Magnetic moments of Nd2Mn5B4 (Pbam)

The starting structure is that of Sc2Os5B4 (Pbam), with Sc replaced by Nd, and Os replaced by Mn.

VASP relaxed the atoms and the lattice in PBE, with PBE PAW potentials (B, Mn_pv, Nd_3), a 520 eV cutoff, Gaussian smearing of 0.1 eV and 3×3×9 k-points along the computed cell's own vectors. The spins are collinear and spin–orbit coupling is left out, so no moment has an orbital part. An atom's moment is the part within a sphere round it, so the atoms' moments needn't add up to the cell's. In a test, such moments on V to Ni lay typically 0.2 to 0.4 μB from measured ordered moments. In a test, a search of spin orders like the one below ended with antiparallel spins for three in four known antiferromagnets, and with parallel ones for seven in eight ferromagnets.

Computing times, on virtual CPUs of a shared Intel Xeon server
Method | k-points | Work | Runs | Total CPU time
PBE (VASP) | 3×3×9 | 1 cell of 22 atoms, relaxed | 5 | 11 h
A total includes any relaxation, mostly from another method's geometry, and further runs for band edges, spin states, other properties or references, whose cells and meshes can differ.

The 4f electrons of Nd are frozen in the core, as in Nd³⁺, so no computed moment includes theirs. By Hund's rules the free ion has 3.27 μB, from spin and orbit together, and a crystal's field can lower that. The PBE formation energy is against the pure elements, each relaxed by the same method, and has no fitted corrections. In a test on known compounds, such values lay typically 0.05 eV per atom from measured enthalpies, and over 0.18 in one case of ten. It doesn't show whether the crystal is stable against other compounds.

Net spin moment of the 22-atom cell, without the 4f electrons of Nd: PBE gives 14.03 μB
Formation energy: PBE gives 0.010 eV/atom
Volume: PBE gives 11.97 Å³ per atom

In PBE the state given has parallel spins, and no gap or one of under 0.1 eV. Its spins started with sizes of 4 μB on Mn. The crystal was first relaxed from a start with parallel spins, and two other patterns of signs were then tried at that geometry. The first state is the one given. The nearest other had antiparallel spins that don't cancel, with a net moment of 10.16 μB for this cell, and lay within 1 meV per atom of Mn of it, above or below. So small a difference leaves the true order open. The relaxation kept the symmetry of the atoms and their starting spins. Any distortions of under 0.02 Å were then averaged out.

The crystal is orthorhombic (Pbam). Its 22-atom cell in POSCAR format:
Nd2Mn5B4
1.0
8.8645 0 0
0 9.7993 0
0 0 3.0322
B Mn Nd
8 10 4
Direct
0.6409 0.0956 0.5
0.3591 0.9044 0.5
0.5266 0.4142 0.5
0.4734 0.5858 0.5
0.1409 0.4044 0.5
0.8591 0.5956 0.5
0.0266 0.0858 0.5
0.9734 0.9142 0.5
0.842 0.0405 0
0.158 0.9595 0
0.342 0.4595 0
0.658 0.5405 0
0.5805 0.2585 0
0.4195 0.7415 0
0.0805 0.2415 0
0.9195 0.7585 0
0.5 0 0
0 0.5 0
0.8277 0.3127 0.5
0.1723 0.6873 0.5
0.3277 0.1873 0.5
0.6723 0.8127 0.5

Spin moments in μB, without the 4f electrons of Nd, in the same order of atoms:
PBE: −0.14 −0.14 −0.13 −0.13 −0.14 −0.14 −0.13 −0.13 2.11 2.11 2.11 2.11 1.27 1.27 1.27 1.27 1.33 1.33 −0.17 −0.17 −0.17 −0.17